Relaxed structures: Al5BN6

In Al5BN6, every Al atom was replaced by Sc or In. Each began in the structure of Al5BN6, and the atoms and the lattice relaxed within its symmetry.

Al5BN6 (P3m1), unstable to distortion according to a learned potential, relaxed in PBEsol (VASP):
{"group": "P3m1", "cell": {"a": 3.036, "c": 14.657}, "sites": [["Al", "1b", "1/3", "2/3", 0.3386], ["Al", "1b", "1/3", "2/3", 0.9934], ["Al", "1c", "2/3", "1/3", 0.166], ["Al", "1c", "2/3", "1/3", 0.5111], ["Al", "1c", "2/3", "1/3", 0.8205], ["B", "1b", "1/3", "2/3", 0.676], ["N", "1b", "1/3", "2/3", 0.1222], ["N", "1b", "1/3", "2/3", 0.4674], ["N", "1b", "1/3", "2/3", 0.7793], ["N", "1c", "2/3", "1/3", 0.2948], ["N", "1c", "2/3", "1/3", 0.6414], ["N", "1c", "2/3", "1/3", 0.9494]]}

Sc5BN6 (P3m1), unstable to distortion according to a learned potential, relaxed in PBE (SIESTA):
{"group": "P3m1", "cell": {"a": 3.478, "c": 15.269}, "sites": [["B", "1b", "1/3", "2/3", 0.685], ["N", "1b", "1/3", "2/3", 0.1218], ["N", "1b", "1/3", "2/3", 0.4739], ["N", "1b", "1/3", "2/3", 0.7795], ["N", "1c", "2/3", "1/3", 0.2977], ["N", "1c", "2/3", "1/3", 0.6548], ["N", "1c", "2/3", "1/3", 0.946], ["Sc", "1b", "1/3", "2/3", 0.3359], ["Sc", "1b", "1/3", "2/3", 0.9841], ["Sc", "1c", "2/3", "1/3", 0.1598], ["Sc", "1c", "2/3", "1/3", 0.5148], ["Sc", "1c", "2/3", "1/3", 0.8067]]}

In5BN6 (P3m1), unstable to distortion according to a learned potential, relaxed in PBEsol (VASP):
{"group": "P3m1", "cell": {"a": 3.415, "c": 16.64}, "sites": [["B", "1b", "1/3", "2/3", 0.6803], ["In", "1b", "1/3", "2/3", 0.3438], ["In", "1b", "1/3", "2/3", 0.9904], ["In", "1c", "2/3", "1/3", 0.1671], ["In", "1c", "2/3", "1/3", 0.5208], ["In", "1c", "2/3", "1/3", 0.8135], ["N", "1b", "1/3", "2/3", 0.1183], ["N", "1b", "1/3", "2/3", 0.4716], ["N", "1b", "1/3", "2/3", 0.7679], ["N", "1c", "2/3", "1/3", 0.2949], ["N", "1c", "2/3", "1/3", 0.65], ["N", "1c", "2/3", "1/3", 0.9414]]}

In5BN6 (P3m1), unstable to distortion according to a learned potential, relaxed in PBE (SIESTA):
{"group": "P3m1", "cell": {"a": 3.479, "c": 16.947}, "sites": [["B", "1b", "1/3", "2/3", 0.6809], ["In", "1b", "1/3", "2/3", 0.3439], ["In", "1b", "1/3", "2/3", 0.99], ["In", "1c", "2/3", "1/3", 0.1669], ["In", "1c", "2/3", "1/3", 0.5212], ["In", "1c", "2/3", "1/3", 0.813], ["N", "1b", "1/3", "2/3", 0.118], ["N", "1b", "1/3", "2/3", 0.4719], ["N", "1b", "1/3", "2/3", 0.768], ["N", "1c", "2/3", "1/3", 0.295], ["N", "1c", "2/3", "1/3", 0.6504], ["N", "1c", "2/3", "1/3", 0.941]]}
